Relaxed structures: GaSe

A uniaxial stress strained GaSe along [1-100]. Positive strain is tensile. The atoms and the rest of the lattice relaxed, so that the only stress is the imposed one.

GaSe (P63mc), relaxed in HSE06+D3 (VASP):
{"group": "P6_3mc", "cell": {"a": 3.76, "c": 32.712}, "sites": [["Ga", "2a", 0, 0, 0.002], ["Ga", "2a", 0, 0, 0.0769], ["Ga", "2b", "1/3", "2/3", 0.251], ["Ga", "2b", "1/3", "2/3", 0.3258], ["Se", "2a", 0, 0, 0.2158], ["Se", "2a", 0, 0, 0.3611], ["Se", "2b", "1/3", "2/3", 0.4668], ["Se", "2b", "1/3", "2/3", 0.6121]]}

GaSe (P63mc), -2.4% uniaxial strain along [1-100], relaxed in HSE06+D3 (VASP):
{"group": "Cmc2_1", "cell": {"a": 3.783, "b": 6.357, "c": 33.001}, "sites": [["Ga", "4a", 0, 0.0027, 0.4979], ["Ga", "4a", 0, 0.0031, 0.4237], ["Ga", "4a", 0, 0.3387, 0.6742], ["Ga", "4a", 0, 0.3393, 0.7484], ["Se", "4a", 0, 0.0023, 0.6388], ["Se", "4a", 0, 0.0028, 0.7838], ["Se", "4a", 0, 0.3392, 0.5333], ["Se", "4a", 0, 0.3395, 0.3883]]}

GaSe (P63mc), -2.4% uniaxial strain along [1-100], relaxed in rev-vdW-DF2 (VASP):
{"group": "Cmc2_1", "cell": {"a": 3.813, "b": 6.407, "c": 32.256}, "sites": [["Ga", "4a", 0, 0.003, 0.4989], ["Ga", "4a", 0, 0.0034, 0.423], ["Ga", "4a", 0, 0.3343, 0.6733], ["Ga", "4a", 0, 0.3346, 0.7492], ["Se", "4a", 0, 0.002, 0.2862], ["Se", "4a", 0, 0.0024, 0.1362], ["Se", "4a", 0, 0.3398, 0.5359], ["Se", "4a", 0, 0.3402, 0.3859]]}

GaSe (P63mc), -2.4% uniaxial strain along [1-100], relaxed in r2SCAN+D3(BJ) (VASP):
{"group": "Cmc2_1", "cell": {"a": 3.778, "b": 6.346, "c": 32.239}, "sites": [["Ga", "4a", 0, 0.0018, 0.923], ["Ga", "4a", 0, 0.0019, 0.9984], ["Ga", "4a", 0, 0.3362, 0.6738], ["Ga", "4a", 0, 0.3364, 0.7491], ["Se", "4a", 0, 0.0001, 0.2854], ["Se", "4a", 0, 0.0005, 0.1374], ["Se", "4a", 0, 0.3348, 0.5347], ["Se", "4a", 0, 0.3349, 0.3867]]}

GaSe (P63mc), -1.2% uniaxial strain along [1-100], relaxed in HSE06+D3 (VASP):
{"group": "Cmc2_1", "cell": {"a": 3.77, "b": 6.435, "c": 32.804}, "sites": [["Ga", "4a", 0, 0.0019, 0.9236], ["Ga", "4a", 0, 0.0021, 0.9982], ["Ga", "4a", 0, 0.3349, 0.6739], ["Ga", "4a", 0, 0.335, 0.7485], ["Se", "4a", 0, 0.0001, 0.6385], ["Se", "4a", 0, 0.0002, 0.7839], ["Se", "4a", 0, 0.3327, 0.5336], ["Se", "4a", 0, 0.3329, 0.3882]]}

GaSe (P63mc), -1.2% uniaxial strain along [1-100], relaxed in rev-vdW-DF2 (VASP):
{"group": "Cmc2_1", "cell": {"a": 3.801, "b": 6.486, "c": 32.203}, "sites": [["Ga", "4a", 0, 0.0002, 0.4988], ["Ga", "4a", 0, 0.0003, 0.4227], ["Ga", "4a", 0, 0.3336, 0.6733], ["Ga", "4a", 0, 0.3339, 0.7494], ["Se", "4a", 0, 0.0009, 0.2863], ["Se", "4a", 0, 0.0013, 0.1364], ["Se", "4a", 0, 0.3351, 0.5357], ["Se", "4a", 0, 0.3352, 0.3858]]}

GaSe (P63mc), -1.2% uniaxial strain along [1-100], relaxed in r2SCAN+D3(BJ) (VASP):
{"group": "Cmc2_1", "cell": {"a": 3.766, "b": 6.424, "c": 32.144}, "sites": [["Ga", "4a", 0, 0.0012, 0.9231], ["Ga", "4a", 0, 0.0015, 0.9987], ["Ga", "4a", 0, 0.3358, 0.7491], ["Ga", "4a", 0, 0.3359, 0.6735], ["Se", "4a", 0, 0.0009, 0.6373], ["Se", "4a", 0, 0.0009, 0.7852], ["Se", "4a", 0, 0.3335, 0.5349], ["Se", "4a", 0, 0.3337, 0.3869]]}

GaSe (P63mc), +1.2% uniaxial strain along [1-100], relaxed in HSE06+D3 (VASP):
{"group": "Cmc2_1", "cell": {"a": 3.75, "b": 6.591, "c": 32.691}, "sites": [["Ga", "4a", 0, 0.0039, 0.4982], ["Ga", "4a", 0, 0.0041, 0.4232], ["Ga", "4a", 0, 0.3346, 0.174], ["Ga", "4a", 0, 0.3348, 0.2489], ["Se", "4a", 0, 0.0026, 0.139], ["Se", "4a", 0, 0.0027, 0.2839], ["Se", "4a", 0, 0.3279, 0.8882], ["Se", "4a", 0, 0.3281, 0.0332]]}

GaSe (P63mc), +2.4% uniaxial strain along [1-100], relaxed in HSE06+D3 (VASP):
{"group": "Cmc2_1", "cell": {"a": 3.74, "b": 6.669, "c": 32.522}, "sites": [["Ga", "4a", 0, 0.0046, 0.4984], ["Ga", "4a", 0, 0.0049, 0.4231], ["Ga", "4a", 0, 0.336, 0.1737], ["Ga", "4a", 0, 0.3361, 0.249], ["Se", "4a", 0, 0.0052, 0.2839], ["Se", "4a", 0, 0.0053, 0.1388], ["Se", "4a", 0, 0.3258, 0.8882], ["Se", "4a", 0, 0.3261, 0.0334]]}

GaSe (P63mc), +2.4% uniaxial strain along [1-100], relaxed in rev-vdW-DF2 (VASP):
{"group": "Cmc2_1", "cell": {"a": 3.772, "b": 6.722, "c": 31.913}, "sites": [["Ga", "4a", 0, 0.002, 0.499], ["Ga", "4a", 0, 0.0021, 0.4221], ["Ga", "4a", 0, 0.3323, 0.25], ["Ga", "4a", 0, 0.3328, 0.1732], ["Se", "4a", 0, 0.0014, 0.2864], ["Se", "4a", 0, 0.002, 0.1367], ["Se", "4a", 0, 0.3286, 0.8856], ["Se", "4a", 0, 0.3288, 0.0355]]}

GaSe (P63mc), +2.4% uniaxial strain along [1-100], relaxed in r2SCAN+D3(BJ) (VASP):
{"group": "Cmc2_1", "cell": {"a": 3.734, "b": 6.658, "c": 31.961}, "sites": [["Ga", "4a", 0, 0.0023, 0.499], ["Ga", "4a", 0, 0.0026, 0.423], ["Ga", "4a", 0, 0.3353, 0.2492], ["Ga", "4a", 0, 0.3355, 0.1731], ["Se", "4a", 0, 0.0045, 0.2848], ["Se", "4a", 0, 0.0048, 0.1374], ["Se", "4a", 0, 0.3279, 0.8873], ["Se", "4a", 0, 0.3283, 0.0347]]}

GaSe (P63mc), +2.4% uniaxial strain along [1-100], other dimensions held, relaxed in HSE06+D3 (VASP):
{"group": "Cmc2_1", "cell": {"a": 3.76, "b": 6.669, "c": 32.761}, "sites": [["Ga", "4a", 0, 0.0028, 0.498], ["Ga", "4a", 0, 0.0032, 0.4232], ["Ga", "4a", 0, 0.3358, 0.2489], ["Ga", "4a", 0, 0.3362, 0.1741], ["Se", "4a", 0, 0.0045, 0.2836], ["Se", "4a", 0, 0.0049, 0.1395], ["Se", "4a", 0, 0.328, 0.8886], ["Se", "4a", 0, 0.3284, 0.0326]]}

GaSe (P63mc), +2.4% uniaxial strain along [1-100], other dimensions held, relaxed in rev-vdW-DF2 (VASP):
{"group": "Cmc2_1", "cell": {"a": 3.79, "b": 6.722, "c": 32.107}, "sites": [["Ga", "4a", 0, 0.0012, 0.4989], ["Ga", "4a", 0, 0.0013, 0.4224], ["Ga", "4a", 0, 0.3325, 0.2498], ["Ga", "4a", 0, 0.333, 0.1733], ["Se", "4a", 0, 0.0012, 0.2859], ["Se", "4a", 0, 0.0018, 0.1371], ["Se", "4a", 0, 0.3298, 0.8862], ["Se", "4a", 0, 0.3299, 0.035]]}

GaSe (P63mc), +2.4% uniaxial strain along [1-100], other dimensions held, relaxed in r2SCAN+D3(BJ) (VASP):
{"group": "Cmc2_1", "cell": {"a": 3.754, "b": 6.658, "c": 32.077}, "sites": [["Ga", "4a", 0, 0.0024, 0.4231], ["Ga", "4a", 0, 0.0025, 0.499], ["Ga", "4a", 0, 0.3352, 0.1732], ["Ga", "4a", 0, 0.3353, 0.2491], ["Se", "4a", 0, 0.0039, 0.2845], ["Se", "4a", 0, 0.0041, 0.1377], ["Se", "4a", 0, 0.3287, 0.8876], ["Se", "4a", 0, 0.3288, 0.0344]]}
